Crystal record: CaZrNbVO8 (I-4m2)

This crystal was derived from CaZrV2O8 (I-4m2) by replacing 50% of the V by Nb in an ordered pattern.

Method
Structure relaxed by r2SCAN in the program VASP. Also run on that structure: G0W0@HSE06 (VASP). Relaxed separately: PBEsol (Quantum ESPRESSO).

Computing times, on virtual CPUs of a shared Intel Xeon server
Method | k-points | One run
r2SCAN (VASP) | 5×5×5 | not given
PBEsol (Quantum ESPRESSO) | 5×5×5 | 3.4 min on 2 CPUs
mBJ (VASP) | 5×5×5 | not given
HSE06 (Quantum ESPRESSO) | 3×3×3 | 17 min on 16 CPUs
DD-RSH-CAM (VASP) | 3×3×3 | not given
G0W0@HSE06 (VASP) | 3×3×3 | not given
One run is the wall time to compute the 12-atom cell from scratch, at fixed geometry with those k-points, plus any analysis of its bands, orbitals and charges, which differs between methods. One run of DD-RSH-CAM (VASP) leaves out the run for its permittivity.

The G0W0@HSE06 gap is rough, as its basis and k-mesh aren't fully converged.

Structure
{"space_group": "I-4m2 (No. 119)", "abc_angstrom": [7.093, 7.093, 6.336], "angles": [90, 90, 90], "sites": [["O", "8i", 0.2067, 0, 0.3241], ["O", "8i", 0, 0.3212, 0.0684], ["Ca", "2a", 0, 0, 0], ["Nb", "2b", 0, 0, 0.5], ["V", "2c", 0, 0.5, 0.25], ["Zr", "2d", 0.5, 0, 0.25]]}

Properties
Property | r2SCAN | G0W0@HSE06 | PBEsol
Band gap (eV) | 3.47 | 5.32 | 3.05
Formation energy (eV/atom) | −3.148 | n/a | −2.934
Volume per atom (Å³) | 13.28 | n/a | 13.11
Bulk modulus (GPa) | 148 | n/a | 144

In r2SCAN the gap is direct; the valence edge is mainly O p; the conduction edge is mainly V d, Nb d and Zr d. QSGW in the program VASP has no result, as its cycles of GW didn't settle. The Bethe-Salpeter method G0W0+BSE in the program VASP has no result, as it failed a test of convergence.

Stability
At 0 K, PBEsol finds no imaginary vibration at the zone centre. Its r2SCAN energy of mixing from CaZrV2O8 and CaZrNb2O8 in the I-4m2 structure is −14 meV/atom.